Relaxed structures: Pt4Ge3Si3

One point defect at a time was put into Pt4Ge3Si3: Ge vacancy (7-fold site); Ge vacancy (6-fold site); Pt interstitial. The perfect cell has 30 atoms. Its lattice was held, and the atoms relaxed.

A neutral Ge vacancy (7-fold site) in Pt4Ge3Si3 (P-6m2), 30-atom cell, relaxed in PBE (VASP):
{"group": "P31m", "cell": {"a": 6.965, "c": 12.368}, "sites": [["Ge", "1a", 0, 0, 0.3311], ["Ge", "2b", "1/3", "2/3", 0.3128], ["Ge", "2b", "1/3", "2/3", 0.6765], ["Ge", "3c", 0, 0.6635, 0.997], ["Pt", "1a", 0, 0, 0.1222], ["Pt", "1a", 0, 0, 0.8964], ["Pt", "2b", "1/3", "2/3", 0.1077], ["Pt", "2b", "1/3", "2/3", 0.8795], ["Pt", "3c", 0, 0.3088, 0.6107], ["Pt", "3c", 0, 0.3528, 0.3919], ["Si", "3c", 0, 0.313, 0.8082], ["Si", "3c", 0, 0.3327, 0.184], ["Si", "3c", 0, 0.664, 0.5134]]}

A neutral Ge vacancy (6-fold site) in Pt4Ge3Si3 (P-6m2), 30-atom cell, relaxed in PBE (VASP):
{"group": "P-62m", "cell": {"a": 6.965, "c": 12.368}, "sites": [["Ge", "2c", "1/3", "2/3", 0], ["Ge", "6i", 0, 0.3334, 0.3166], ["Pt", "6i", 0, 0.3363, 0.1133], ["Pt", "6i", 0, 0.6662, 0.3904], ["Si", "1b", 0, 0, 0.5], ["Si", "2d", "1/3", "2/3", 0.5], ["Si", "6i", 0, 0.6712, 0.1802]]}

A neutral Pt interstitial in Pt4Ge3Si3 (P-6m2), 30-atom cell, relaxed in PBE (VASP):
{"group": "P31m", "cell": {"a": 6.965, "c": 12.368}, "sites": [["Ge", "1a", 0, 0, 0.9835], ["Ge", "2b", "1/3", "2/3", 0.9973], ["Ge", "3c", 0, 0.3317, 0.6831], ["Ge", "3c", 0, 0.3665, 0.3249], ["Pt", "1a", 0, 0, 0.2395], ["Pt", "3c", 0, 0.3327, 0.8859], ["Pt", "3c", 0, 0.3379, 0.1111], ["Pt", "3c", 0, 0.6622, 0.6104], ["Pt", "3c", 0, 0.6964, 0.3925], ["Si", "1a", 0, 0, 0.5186], ["Si", "2b", "1/3", "2/3", 0.5081], ["Si", "3c", 0, 0.6616, 0.1767], ["Si", "3c", 0, 0.6641, 0.8149]]}
